Relaxed structures: InGaZnO4

Films of InGaZnO4 with (11-20) faces were cut to different thicknesses. Each has the bulk's composition, and bare surfaces. Indices refer to the conventional cell of the ordered crystal (R3m). The in-plane lattice was held at the bulk's, and all atoms relaxed.

The (11-20) surface of InGaZnO4 (R3m), 4.9 Å film, relaxed in r2SCAN:
21
Lattice="8.7968 0.0016 0 -1.2472 5.5975 0 0 0 16.2783" pbc="T T F"
O 0.911 1.317 6.377
O 4.592 1.904 6.449
O 2.501 3.672 6.509
O 6.831 4.207 6.511
Ga 2.721 1.854 6.623
In -0.476 2.813 6.569
Zn 4.932 3.787 6.655
O 2.862 0.713 8.139
Zn 5.454 1.223 8.139
O 7.446 1.56 8.139
O 0.308 4.015 8.139
Ga 2.254 4.522 8.139
O 4.265 4.878 8.139
In -1.16 5.566 8.139
Zn 4.932 3.787 9.623
Ga 2.721 1.854 9.655
In -0.476 2.813 9.71
O 4.592 1.904 9.83
O 2.501 3.672 9.769
O 6.831 4.207 9.768
O 0.911 1.317 9.901

The (11-20) surface of InGaZnO4 (R3m), 4.9 Å film, relaxed in r2SCAN+D3(BJ):
21
Lattice="8.7739 0.0008 0 -1.2445 5.5854 0 0 0 16.2783" pbc="T T F"
O 0.907 1.31 6.372
O 4.584 1.895 6.444
O 2.499 3.666 6.506
O 6.811 4.202 6.508
Ga 2.714 1.847 6.619
In -0.477 2.807 6.566
Zn 4.913 3.781 6.651
O 2.852 0.713 8.139
Zn 5.439 1.222 8.139
O 7.426 1.558 8.139
O 0.309 4.003 8.139
Ga 2.249 4.512 8.139
O 4.254 4.868 8.139
In -1.157 5.554 8.139
Zn 4.913 3.781 9.627
Ga 2.714 1.847 9.659
In -0.477 2.807 9.713
O 4.584 1.895 9.834
O 2.499 3.666 9.772
O 6.811 4.202 9.77
O 0.907 1.31 9.906

The (11-20) surface of InGaZnO4 (R3m), 6.6 Å film, relaxed in r2SCAN:
28
Lattice="8.7968 0.0016 0 -1.2472 5.5975 0 0 0 17.9175" pbc="T T F"
O 0.965 1.158 6.368
O 4.502 2.025 6.36
O 2.007 3.555 6.533
O 6.98 4.191 6.468
Ga 2.69 1.816 6.636
In -0.191 2.902 6.704
Zn 5.173 3.75 6.747
In 8.783 0.01 7.991
Zn 5.431 1.19 7.982
O 7.368 1.641 8.043
Ga 2.187 4.489 8.111
O 4.183 4.787 8.057
O 3.144 0.753 8.186
O 0.247 4.128 8.406
O 0.871 1.329 9.512
O 2.52 3.552 9.731
Ga 2.81 1.69 9.806
O 4.807 1.988 9.861
In 8.16 2.809 9.927
Zn 4.807 3.989 9.935
O 6.745 4.44 9.874
In 0.433 0.103 11.214
Zn 5.797 0.951 11.171
Ga 2.067 4.614 11.282
O 2.63 0.756 11.384
O 7.604 1.392 11.45
O 0.341 3.957 11.549
O 3.879 4.824 11.557

The (11-20) surface of InGaZnO4 (R3m), 6.6 Å film, relaxed in r2SCAN+D3(BJ):
28
Lattice="8.7739 0.0008 0 -1.2445 5.5854 0 0 0 17.9175" pbc="T T F"
O 0.96 1.152 6.367
O 4.494 2.014 6.353
O 2.003 3.549 6.531
O 6.961 4.184 6.465
Ga 2.684 1.809 6.633
In -0.191 2.897 6.702
Zn 5.157 3.74 6.746
In 8.757 0.009 7.993
Zn 5.415 1.188 7.983
O 7.347 1.642 8.046
Ga 2.181 4.479 8.111
O 4.175 4.775 8.058
O 3.138 0.753 8.186
O 0.247 4.118 8.406
O 0.869 1.326 9.511
O 2.515 3.546 9.732
Ga 2.803 1.686 9.806
O 4.797 1.982 9.86
In 8.134 2.802 9.924
Zn 4.793 3.981 9.934
O 6.725 4.434 9.871
In 0.432 0.104 11.216
Zn 5.779 0.948 11.172
Ga 2.062 4.602 11.285
O 2.626 0.756 11.386
O 7.583 1.391 11.453
O 0.338 3.945 11.55
O 3.872 4.807 11.564

The (11-20) surface of InGaZnO4 (R3m), 8.2 Å film, relaxed in r2SCAN:
35
Lattice="8.7968 0.0016 0 -1.2472 5.5975 0 0 0 19.5566" pbc="T T F"
O 0.971 1.155 6.374
O 4.522 2.018 6.398
O 2.033 3.552 6.505
O 6.995 4.207 6.477
Ga 2.706 1.816 6.623
In -0.183 2.904 6.616
Zn 5.188 3.765 6.722
Zn 5.457 1.2 8.022
O 7.418 1.628 8.016
O 4.138 4.808 7.99
In 0.07 0.015 8.063
Ga 2.176 4.468 8.115
O 3.035 0.722 8.176
O 0.271 4.059 8.342
O 0.85 1.26 9.778
Ga 2.781 1.649 9.778
O 4.817 1.997 9.778
In 8.056 2.784 9.778
O 2.582 3.553 9.778
Zn 4.793 4.015 9.778
O 6.694 4.492 9.778
O 0.271 4.059 11.215
O 3.035 0.722 11.38
Ga 2.176 4.468 11.441
In 0.07 0.015 11.494
Zn 5.457 1.2 11.535
O 7.418 1.628 11.541
O 4.138 4.808 11.566
Zn 5.188 3.765 12.835
Ga 2.706 1.816 12.934
In -0.183 2.904 12.941
O 2.033 3.552 13.052
O 6.995 4.207 13.08
O 0.971 1.155 13.183
O 4.522 2.018 13.159

The (11-20) surface of InGaZnO4 (R3m), 8.2 Å film, relaxed in r2SCAN+D3(BJ):
35
Lattice="8.7739 0.0008 0 -1.2445 5.5854 0 0 0 19.5566" pbc="T T F"
O 0.968 1.15 6.374
O 4.514 2.008 6.394
O 2.029 3.547 6.504
O 6.977 4.202 6.477
Ga 2.7 1.811 6.622
In -0.183 2.899 6.617
Zn 5.174 3.755 6.725
Zn 5.441 1.196 8.024
O 7.396 1.626 8.017
O 4.128 4.795 7.992
In 0.069 0.016 8.066
Ga 2.17 4.458 8.117
O 3.028 0.722 8.177
O 0.27 4.049 8.345
O 0.848 1.258 9.778
Ga 2.774 1.646 9.778
O 4.807 1.991 9.778
In 8.03 2.776 9.778
O 2.576 3.546 9.778
Zn 4.779 4.006 9.778
O 6.674 4.485 9.778
O 0.27 4.049 11.212
O 3.028 0.722 11.38
Ga 2.17 4.458 11.44
In 0.069 0.016 11.491
Zn 5.441 1.196 11.532
O 7.396 1.626 11.54
O 4.128 4.795 11.564
Zn 5.174 3.755 12.832
Ga 2.7 1.811 12.935
In -0.183 2.899 12.94
O 2.029 3.547 13.053
O 6.977 4.202 13.08
O 0.968 1.15 13.182
O 4.514 2.008 13.163
